Relaxed structures: CdMg2ZnS3Se

Biaxial strain was applied to CdMg2ZnS3Se in the (001) plane. Positive strain is tensile. Indices refer to the conventional cell of the ordered crystal (Cm). The atoms and the rest of the lattice relaxed, so that the only stress is the imposed one.

CdMg2ZnS3Se (Cm), relaxed in PBEsol+D3(BJ) (VASP):
{"group": "Cm", "cell": {"a": 8.006, "b": 7.985, "c": 5.593, "beta": 90.29}, "sites": [["Cd", "2a", 0.4953, 0.5, 0.9956], ["Mg", "4b", 0.2489, 0.2577, 0.5073], ["S", "2a", 0.2372, 0.5, 0.2461], ["S", "4b", 0.4998, 0.237, 0.7507], ["Se", "2a", 0.2641, 0, 0.2503], ["Zn", "2a", 0.0059, 0.5, 0.9921]]}

CdMg2ZnS3Se (Cm), relaxed in LDA (CP2K):
{"group": "Cm", "cell": {"a": 8.053, "b": 8.026, "c": 5.617, "beta": 90.24}, "sites": [["Cd", "2a", 0.4943, 0.5, 0.9969], ["Mg", "4b", 0.2497, 0.2564, 0.5065], ["S", "2a", 0.2356, 0.5, 0.2445], ["S", "4b", 0.0004, 0.2635, 0.7537], ["Se", "2a", 0.2638, 0, 0.2466], ["Zn", "2a", 0.0061, 0.5, 0.9916]]}

CdMg2ZnS3Se (Cm), -2.4% biaxial strain in the (001) plane, relaxed in r2SCAN (VASP):
{"group": "Cm", "cell": {"a": 7.911, "b": 7.902, "c": 5.859, "beta": 90.3}, "sites": [["Cd", "2a", 0.4941, 0.5, 0.9953], ["Mg", "4b", 0.2494, 0.2571, 0.5064], ["S", "2a", 0.2368, 0.5, 0.2493], ["S", "4b", 0.0004, 0.2636, 0.7494], ["Se", "2a", 0.2637, 0, 0.2505], ["Zn", "2a", 0.0058, 0.5, 0.9934]]}

CdMg2ZnS3Se (Cm), -2.4% biaxial strain in the (001) plane, relaxed in PBEsol (GPAW):
{"group": "Cm", "cell": {"a": 7.878, "b": 7.859, "c": 5.839, "beta": 90.31}, "sites": [["Cd", "2a", 0.4944, 0.5, 0.9956], ["Mg", "4b", 0.249, 0.2574, 0.5067], ["S", "2a", 0.2374, 0.5, 0.2458], ["S", "4b", 0.0001, 0.2628, 0.7522], ["Se", "2a", 0.2638, 0, 0.248], ["Zn", "2a", 0.0062, 0.5, 0.9929]]}

CdMg2ZnS3Se (Cm), -2.4% biaxial strain in the (001) plane, relaxed in PBEsol+D3(BJ) (VASP):
{"group": "Cm", "cell": {"a": 7.813, "b": 7.793, "c": 5.786, "beta": 90.33}, "sites": [["Cd", "2a", 0.4945, 0.5, 0.996], ["Mg", "4b", 0.249, 0.2578, 0.5068], ["S", "2a", 0.2367, 0.5, 0.2464], ["S", "4b", 0.0001, 0.2632, 0.7511], ["Se", "2a", 0.2646, 0, 0.2496], ["Zn", "2a", 0.006, 0.5, 0.9923]]}

CdMg2ZnS3Se (Cm), -2.4% biaxial strain in the (001) plane, relaxed in LDA (CP2K):
{"group": "Cm", "cell": {"a": 7.86, "b": 7.833, "c": 5.8, "beta": 90.26}, "sites": [["Cd", "2a", 0.494, 0.5, 0.997], ["Mg", "4b", 0.2498, 0.2568, 0.5062], ["S", "2a", 0.2352, 0.5, 0.2444], ["S", "4b", 0.0005, 0.2637, 0.7537], ["Se", "2a", 0.2642, 0, 0.2468], ["Zn", "2a", 0.0061, 0.5, 0.9919]]}

CdMg2ZnS3Se (Cm), -1.2% biaxial strain in the (001) plane, relaxed in r2SCAN (VASP):
{"group": "Cm", "cell": {"a": 8.008, "b": 7.999, "c": 5.768, "beta": 90.29}, "sites": [["Cd", "2a", 0.4945, 0.5, 0.9965], ["Mg", "4b", 0.2492, 0.257, 0.5066], ["S", "2a", 0.2366, 0.5, 0.2492], ["S", "4b", 0.0002, 0.263, 0.7493], ["Se", "2a", 0.2641, 0, 0.2509], ["Zn", "2a", 0.0058, 0.5, 0.9916]]}

CdMg2ZnS3Se (Cm), -1.2% biaxial strain in the (001) plane, relaxed in PBEsol (GPAW):
{"group": "Cm", "cell": {"a": 7.975, "b": 7.955, "c": 5.747, "beta": 90.29}, "sites": [["Cd", "2a", 0.4948, 0.5, 0.9958], ["Mg", "4b", 0.249, 0.2574, 0.5069], ["S", "2a", 0.2375, 0.5, 0.2455], ["S", "4b", 0, 0.2626, 0.7521], ["Se", "2a", 0.2637, 0, 0.2483], ["Zn", "2a", 0.006, 0.5, 0.9925]]}

CdMg2ZnS3Se (Cm), -1.2% biaxial strain in the (001) plane, relaxed in PBEsol+D3(BJ) (VASP):
{"group": "Cm", "cell": {"a": 7.91, "b": 7.889, "c": 5.692, "beta": 90.31}, "sites": [["Cd", "2a", 0.4949, 0.5, 0.996], ["Mg", "4b", 0.249, 0.2578, 0.507], ["S", "2a", 0.2369, 0.5, 0.2462], ["S", "4b", 0.5, 0.237, 0.7509], ["Se", "2a", 0.2644, 0, 0.2499], ["Zn", "2a", 0.0059, 0.5, 0.9921]]}

CdMg2ZnS3Se (Cm), -1.2% biaxial strain in the (001) plane, relaxed in LDA (CP2K):
{"group": "Cm", "cell": {"a": 7.957, "b": 7.929, "c": 5.71, "beta": 90.25}, "sites": [["Cd", "2a", 0.4938, 0.5, 0.9968], ["Mg", "4b", 0.25, 0.2567, 0.5065], ["S", "2a", 0.2352, 0.5, 0.2444], ["S", "4b", 0.0006, 0.2636, 0.7537], ["Se", "2a", 0.2638, 0, 0.2466], ["Zn", "2a", 0.0058, 0.5, 0.9918]]}

CdMg2ZnS3Se (Cm), +1.2% biaxial strain in the (001) plane, relaxed in r2SCAN (VASP):
{"group": "Cm", "cell": {"a": 8.202, "b": 8.194, "c": 5.579, "beta": 90.26}, "sites": [["Cd", "2a", 0.4951, 0.5, 0.9946], ["Mg", "4b", 0.2492, 0.2569, 0.507], ["S", "2a", 0.2375, 0.5, 0.2492], ["S", "4b", 0.0001, 0.2632, 0.7488], ["Se", "2a", 0.2631, 0, 0.2512], ["Zn", "2a", 0.0057, 0.5, 0.9934]]}

CdMg2ZnS3Se (Cm), +1.2% biaxial strain in the (001) plane, relaxed in PBEsol (GPAW):
{"group": "Cm", "cell": {"a": 8.168, "b": 8.148, "c": 5.556, "beta": 90.27}, "sites": [["Cd", "2a", 0.4953, 0.5, 0.9954], ["Mg", "4b", 0.2491, 0.2574, 0.5074], ["S", "2a", 0.2379, 0.5, 0.2453], ["S", "4b", 0.5, 0.2376, 0.7517], ["Se", "2a", 0.2631, 0, 0.2489], ["Zn", "2a", 0.0056, 0.5, 0.9923]]}

CdMg2ZnS3Se (Cm), +1.2% biaxial strain in the (001) plane, relaxed in PBEsol+D3(BJ) (VASP):
{"group": "Cm", "cell": {"a": 8.102, "b": 8.08, "c": 5.491, "beta": 90.27}, "sites": [["Cd", "2a", 0.4956, 0.5, 0.9949], ["Mg", "4b", 0.2489, 0.2577, 0.5076], ["S", "2a", 0.2376, 0.5, 0.2461], ["S", "4b", 0.4998, 0.237, 0.7504], ["Se", "2a", 0.2637, 0, 0.2507], ["Zn", "2a", 0.0057, 0.5, 0.9925]]}

CdMg2ZnS3Se (Cm), +1.2% biaxial strain in the (001) plane, relaxed in LDA (CP2K):
{"group": "Cm", "cell": {"a": 8.15, "b": 8.121, "c": 5.522, "beta": 90.23}, "sites": [["Cd", "2a", 0.4945, 0.5, 0.9968], ["Mg", "4b", 0.2499, 0.2565, 0.5069], ["S", "2a", 0.2357, 0.5, 0.2442], ["S", "4b", 0.0004, 0.2634, 0.7535], ["Se", "2a", 0.2634, 0, 0.2467], ["Zn", "2a", 0.0058, 0.5, 0.9914]]}

CdMg2ZnS3Se (Cm), +2.4% biaxial strain in the (001) plane, relaxed in r2SCAN (VASP):
{"group": "Cm", "cell": {"a": 8.3, "b": 8.291, "c": 5.479, "beta": 90.25}, "sites": [["Cd", "2a", 0.4953, 0.5, 0.9958], ["Mg", "4b", 0.2492, 0.2569, 0.5073], ["S", "2a", 0.2373, 0.5, 0.2491], ["S", "4b", 0.0001, 0.2627, 0.7485], ["Se", "2a", 0.2632, 0, 0.2518], ["Zn", "2a", 0.0053, 0.5, 0.9916]]}

CdMg2ZnS3Se (Cm), +2.4% biaxial strain in the (001) plane, relaxed in PBEsol (GPAW):
{"group": "Cm", "cell": {"a": 8.265, "b": 8.245, "c": 5.454, "beta": 90.26}, "sites": [["Cd", "2a", 0.4955, 0.5, 0.9952], ["Mg", "4b", 0.2491, 0.2573, 0.5077], ["S", "2a", 0.2381, 0.5, 0.2452], ["S", "4b", 0.4999, 0.2377, 0.7514], ["Se", "2a", 0.2629, 0, 0.2492], ["Zn", "2a", 0.0055, 0.5, 0.9922]]}

CdMg2ZnS3Se (Cm), +2.4% biaxial strain in the (001) plane, relaxed in PBEsol+D3(BJ) (VASP):
{"group": "Cm", "cell": {"a": 8.198, "b": 8.176, "c": 5.384, "beta": 90.26}, "sites": [["Cd", "2a", 0.4958, 0.5, 0.9953], ["Mg", "4b", 0.2489, 0.2576, 0.5079], ["S", "2a", 0.2376, 0.5, 0.2462], ["S", "4b", 0.4998, 0.2373, 0.75], ["Se", "2a", 0.2636, 0, 0.251], ["Zn", "2a", 0.0056, 0.5, 0.9917]]}

CdMg2ZnS3Se (Cm), +2.4% biaxial strain in the (001) plane, relaxed in LDA (CP2K):
{"group": "Cm", "cell": {"a": 8.247, "b": 8.218, "c": 5.422, "beta": 90.22}, "sites": [["Cd", "2a", 0.4939, 0.5, 0.9965], ["Mg", "4b", 0.2502, 0.2558, 0.5071], ["S", "2a", 0.2359, 0.5, 0.245], ["S", "4b", 0.0006, 0.2633, 0.7534], ["Se", "2a", 0.2629, 0, 0.246], ["Zn", "2a", 0.0058, 0.5, 0.9915]]}

CdMg2ZnS3Se (Cm), +2.4% biaxial strain in the (001) plane, other dimensions held, relaxed in r2SCAN (VASP):
{"group": "Cm", "cell": {"a": 8.3, "b": 8.291, "c": 5.675, "beta": 90.28}, "sites": [["Cd", "2a", 0.4951, 0.5, 0.9955], ["Mg", "4b", 0.2492, 0.2568, 0.5068], ["S", "2a", 0.2375, 0.5, 0.2489], ["S", "4b", 0.0002, 0.2629, 0.7493], ["Se", "2a", 0.263, 0, 0.2505], ["Zn", "2a", 0.0055, 0.5, 0.9929]]}

CdMg2ZnS3Se (Cm), +2.4% biaxial strain in the (001) plane, other dimensions held, relaxed in PBEsol (GPAW):
{"group": "Cm", "cell": {"a": 8.265, "b": 8.245, "c": 5.653, "beta": 90.28}, "sites": [["Cd", "2a", 0.4952, 0.5, 0.9957], ["Mg", "4b", 0.2491, 0.257, 0.5072], ["S", "2a", 0.238, 0.5, 0.2451], ["S", "4b", 0, 0.2623, 0.7523], ["Se", "2a", 0.2629, 0, 0.2477], ["Zn", "2a", 0.0057, 0.5, 0.9925]]}

CdMg2ZnS3Se (Cm), +2.4% biaxial strain in the (001) plane, other dimensions held, relaxed in PBEsol+D3(BJ) (VASP):
{"group": "Cm", "cell": {"a": 8.198, "b": 8.176, "c": 5.594, "beta": 90.29}, "sites": [["Cd", "2a", 0.4953, 0.5, 0.9957], ["Mg", "4b", 0.2489, 0.2572, 0.5073], ["S", "2a", 0.2376, 0.5, 0.2461], ["S", "4b", 0.4999, 0.2373, 0.7511], ["Se", "2a", 0.2635, 0, 0.2492], ["Zn", "2a", 0.006, 0.5, 0.9922]]}

CdMg2ZnS3Se (Cm), +2.4% biaxial strain in the (001) plane, other dimensions held, relaxed in LDA (CP2K):
{"group": "Cm", "cell": {"a": 8.247, "b": 8.218, "c": 5.616, "beta": 90.27}, "sites": [["Cd", "2a", 0.4943, 0.5, 0.9969], ["Mg", "4b", 0.2499, 0.2562, 0.5066], ["S", "2a", 0.2359, 0.5, 0.2437], ["S", "4b", 0.0005, 0.2634, 0.7544], ["Se", "2a", 0.2632, 0, 0.2456], ["Zn", "2a", 0.0059, 0.5, 0.9917]]}
